Relaxed structures: CuHg2GaSe4

In CuHg2GaSe4, a fraction x of the Se atoms was replaced by S. Every composition used one cell of 8 atoms with 4 of these sites, and the atoms and the lattice relaxed.

CuHg2GaSe4 (I-4), relaxed in r2SCAN+rVV10+SOC (our DFT code):
{"group": "I-4", "cell": {"a": 5.882, "c": 11.481}, "sites": [["Cu", "2a", 0, 0, 0], ["Ga", "2c", 0, 0.5, 0.25], ["Hg", "2b", 0, 0, 0.5], ["Hg", "2d", 0, 0.5, 0.75], ["Se", "8g", 0.2129, 0.2486, 0.1232]]}

CuHg2GaSe4 (I-4), relaxed in HISS (our DFT code):
{"group": "I-4", "cell": {"a": 5.873, "c": 11.594}, "sites": [["Cu", "2a", 0, 0, 0], ["Ga", "2c", 0, 0.5, 0.25], ["Hg", "2b", 0, 0, 0.5], ["Hg", "2d", 0, 0.5, 0.75], ["Se", "8g", 0.2164, 0.253, 0.1253]]}

CuHg2GaSe4 (I-4), relaxed in vdW-DF-cx (SIESTA):
{"group": "I-4", "cell": {"a": 5.951, "c": 11.675}, "sites": [["Cu", "2a", 0, 0, 0], ["Ga", "2c", 0, 0.5, 0.25], ["Hg", "2b", 0, 0, 0.5], ["Hg", "2d", 0, 0.5, 0.75], ["Se", "8g", 0.215, 0.2476, 0.1228]]}

CuHg2GaSe3S (P1), relaxed in PBEsol (our DFT code):
8
Lattice="0.0178 5.6732 -4.1136 0.0192 5.6803 4.1234 4.0836 -5.6634 -0.0042" pbc="T T T"
Cu 0.031 5.582 -3.995
S 0.157 4.266 -2.202
Ga 2.006 2.886 -2.074
Se 1.869 1.395 -0.154
Hg 0.037 5.679 -0.059
Se 2.259 7.086 0.137
Hg 2.098 2.875 2.032
Se 3.943 -1.348 2.222

CuHg2GaSe3S (P1), relaxed in vdW-DF-cx (SIESTA):
8
Lattice="0.0078 5.7493 -4.1659 0.0253 5.7547 4.1735 4.1317 -5.74 0.0049" pbc="T T T"
Cu 4.139 -0.114 -4.005
S 0.158 4.311 -2.202
Ga 2.034 2.913 -2.103
Se 1.888 1.412 -0.152
Hg 0.033 5.769 -0.06
Se 2.279 7.191 0.117
Hg 2.125 2.934 2.04
Se 3.996 -1.362 2.246

CuHg2GaSe2S2 (P1), relaxed in PBEsol (our DFT code):
8
Lattice="0.0082 5.5785 -4.0334 0.0121 5.6218 4.0932 4.0529 -5.5928 -0.0279" pbc="T T T"
S 0.138 4.188 -2.17
Ga 1.963 2.791 -1.982
Hg 4.021 0.005 -0.078
S 1.872 1.392 -0.146
Cu 0.135 0.001 0.107
Se 2.221 6.963 0.181
Hg 2.042 2.816 1.977
Se 3.892 -1.327 2.208

CuHg2GaSe2S2 (P1), relaxed in r2SCAN+rVV10+SOC (our DFT code):
8
Lattice="0.009 5.5689 -4.0343 0.0118 5.6161 4.0995 4.0554 -5.585 -0.0313" pbc="T T T"
S 0.142 4.168 -2.161
Ga 1.965 2.787 -1.985
S 1.883 1.4 -0.153
Hg 4.029 0.003 -0.082
Cu 0.14 0.002 0.11
Se 2.217 6.963 0.192
Hg 2.034 2.813 1.98
Se 3.884 -1.328 2.202

CuHg2GaSe2S2 (P1), relaxed in HISS (our DFT code):
8
Lattice="0.0098 5.6419 -4.0354 0.0192 5.6778 4.0843 4.0473 -5.6492 -0.0198" pbc="T T T"
S 0.154 4.2 -2.131
Ga 1.971 2.826 -1.979
S 1.91 1.449 -0.153
Hg 4.012 0.009 -0.077
Cu 0.125 0 0.096
Se 2.181 7.068 0.187
Hg 2.051 2.844 1.985
Se 3.887 -1.374 2.164

CuHg2GaSe2S2 (P1), relaxed in vdW-DF-cx (SIESTA):
8
Lattice="0.0056 5.6511 -4.078 0.0061 5.6952 4.1388 4.1038 -5.6689 -0.0301" pbc="T T T"
S 0.119 4.222 -2.187
Ga 1.981 2.827 -2.018
S 1.915 1.417 -0.151
Hg 4.069 -0.006 -0.094
Cu 0.176 0.008 0.148
Se 2.24 7.051 0.171
Hg 2.028 2.848 1.995
Se 3.929 -1.331 2.227

CuHg2GaSeS3 (P1), relaxed in PBEsol (our DFT code):
8
Lattice="0.0217 5.5222 -3.9947 0.0215 5.5431 4.0236 3.9998 -5.517 -0.0146" pbc="T T T"
Cu 0.038 5.613 -3.873
S 0.159 4.141 -2.168
Ga 1.969 2.723 -2.019
S 1.856 1.354 -0.164
Hg 0.043 5.534 -0.045
S 2.194 6.902 0.161
Hg 2.057 2.757 1.975
Se 3.856 -1.324 2.195

CuHg2GaSeS3 (P1), relaxed in vdW-DF-cx (SIESTA):
8
Lattice="0.0316 5.5761 -4.0322 0.0087 5.6068 4.0744 4.0483 -5.5769 -0.0326" pbc="T T T"
Cu 0.061 5.705 -3.859
S 0.141 4.167 -2.182
Ga 1.994 2.762 -2.055
S 1.907 1.358 -0.185
Hg 0.065 5.569 -0.043
S 2.214 6.985 0.154
Hg 2.042 2.764 1.967
Se 3.894 -1.324 2.221

CuHg2GaS4 (I-4), relaxed in r2SCAN+rVV10+SOC (our DFT code):
{"group": "I-4", "cell": {"a": 5.622, "c": 10.905}, "sites": [["Cu", "2a", 0, 0, 0], ["Ga", "2c", 0, 0.5, 0.25], ["Hg", "2b", 0, 0, 0.5], ["Hg", "2d", 0, 0.5, 0.75], ["S", "8g", 0.209, 0.2501, 0.124]]}

CuHg2GaS4 (I-4), relaxed in vdW-DF-cx (SIESTA):
{"group": "I-4", "cell": {"a": 5.681, "c": 11.012}, "sites": [["Cu", "2a", 0, 0, 0], ["Ga", "2c", 0, 0.5, 0.25], ["Hg", "2b", 0, 0, 0.5], ["Hg", "2d", 0, 0.5, 0.75], ["S", "8g", 0.2101, 0.2483, 0.1231]]}
